Computed properties of NpAu2Ge2 (I4/mmm)

This crystal was modelled from NpAu2Si2 (I4/mmm) by replacing Si by Ge.

PBEsol: plane-wave DFT (VASP), gave the structure
HSE06: hybrid DFT (our DFT code), at the PBEsol geometry

Computing times, on virtual CPUs of a shared AMD EPYC server
Method | k-points | One run
PBEsol (VASP) | 9×9×9 | not given
r2SCAN (our DFT code) | 9×9×9 | 1.7 min on 1 CPU
OFR2 (VASP) | 9×9×9 | not given
HSE06 (our DFT code) | 7×7×7 | 2.1 min on 12 CPUs
One run is the wall time to compute the 5-atom cell from scratch, at fixed geometry with those k-points, plus any analysis of its bands, orbitals and charges, which differs between methods.

In compounds of U, Np and Pu the orbital moment opposes the spin and is usually the larger, so a spin moment doesn't compare with a measured moment. Several 5f metals to which DFT gives moments, such as δ-Pu and UAl2, really have no magnetic order. Spin-orbit coupling is strong in a 5f shell, and a method leaves it out unless its name or settings say otherwise. Spin-orbit coupling splits 5f bands by about 1 eV, so the gaps, masses and densities of states of a method without it are rough. PBEsol: Without a Hubbard U, the 5f levels lie too near the Fermi level, and PBEsol's volumes for magnetic 5f compounds are typically 4 to 5% below the measured ones. HSE06: A partly filled 5f shell can settle in one of several states, which need not be the lowest, nor the same in every cell. HSE06 tends to make a metal's bands too wide and its moments too large, so a GGA is often nearer to measurement. The density of states is a broadened average over interpolated bands, and can be 20% or more from the value at the Fermi level itself. Bulk NpAu2Ge2 was computed with parallel spins. At its relaxed geometry under PBEsol, one antiparallel start ends about 40 meV per magnetic atom lower, so the moment, gap and stability given are not the ground state's.

The crystal is tetragonal (I4/mmm). Its primitive cell in extended XYZ format, in Å:
5
Lattice="-4.2252 0 0 0 4.2252 0 2.1126 -2.1126 -5.3761" pbc="T T T"
Ge -2.113 2.113 -1.195
Ge 0 0 -4.181
Au -2.113 0 -2.688
Au 0 2.113 -2.688
Np 0 0 0

At 0 K, PBEsol finds no imaginary vibration at the zone centre, though the machine-learned potential MACE-MPA-0 finds it unstable, with imaginary vibration in a supercell of 40 atoms (down to 35i cm⁻¹).

Property | PBEsol | HSE06
Formation energy (eV/atom) | −0.055 | n/a
Spin moment per atom (μB) | 0.81 | 0.82
Volume per atom (Å³) | 19.20 | n/a
Density of states at E_F (states/eV per atom) | 2.01 | 0.65

It has no band gap in PBEsol, and the states at the Fermi level are mainly Np f. It has none in HSE06 either. In our DFT code, PBEsol gives a density of states at E_F of 1.79 states/eV per atom. r2SCAN in our DFT code disagrees on the formation energy, giving −0.394 eV/atom.